Crystal record: La2Pd2Si3Ge (Amm2)

La2Pd2Si3Ge was built from LaPdGe2 (Cmcm) by replacing 75% of the Ge by Si in an ordered pattern.

Method
Structure relaxed by r2SCAN in our DFT code. Relaxed separately: the hybrid HSE06 (our DFT code), PBEsol (our DFT code) and the machine-learned potential PET-OMat-S.

Computing times, on virtual CPUs of a shared AMD EPYC server
Method | k-points | One run
r2SCAN (our DFT code) | 8×8×8 | 2.5 min on 1 CPU
PBEsol (our DFT code) | 8×8×8 | 98 s on 1 CPU
SCAN+rVV10 (VASP) | 8×8×8 | not given
r2SCAN+SOC (our DFT code) | 8×8×8 | 4.8 min on 2 CPUs
HSE06 (our DFT code) | 7×7×7 | 89 s on 8 CPUs
PET-OMat-S | n/a | under 1 s on 1 CPU
One run is the wall time to compute the 8-atom cell from scratch, at fixed geometry with those k-points, plus any analysis of its bands, orbitals and charges, which differs between methods.

HSE06 tends to make a metal's bands too wide and its moments too large, so a GGA is often nearer to measurement. The density of states is a broadened average over interpolated bands, and can be 20% or more from the value at the Fermi level itself.

Properties
Property | Method and value
Formation energy (eV/atom) | r2SCAN gives −0.911, HSE06 gives −0.980, PBEsol gives −0.931, PET-OMat-S gives −0.878
Volume per atom (Å³) | r2SCAN gives 20.01, HSE06 gives 19.80, PBEsol gives 19.45, PET-OMat-S gives 20.16
Bulk modulus (GPa) | PET-OMat-S gives 97
Density of states within 0.4 eV of E_F (states/eV per atom) | r2SCAN gives 0.37, HSE06 gives 0.32, PBEsol gives 0.39

It has no band gap in r2SCAN, and the states at the Fermi level are mainly La d and Si p. It has none in HSE06 either.

Stability
At 0 K, PET-OMat-S finds no imaginary vibration in a supercell of 32 atoms. Its r2SCAN energy of mixing from LaPdGe2 and LaPdSi2 in the Cmcm structure is −11 meV/atom.

Structure
The crystal is orthorhombic, Amm2 (No. 38), with a = 4.276 Å, b = 4.346 Å, c = 17.228 Å. Its sites are Si 2a (0, 0, 0.4610), 2a (0, 0, 0.7508), 2b (1/2, 0, 0.2499); Ge 2b (1/2, 0, 0.5361); Pd 2a (0, 0, 0.3190), 2b (1/2, 0, 0.6834); La 2a (0, 0, 0.1062), 2b (1/2, 0, 0.8936).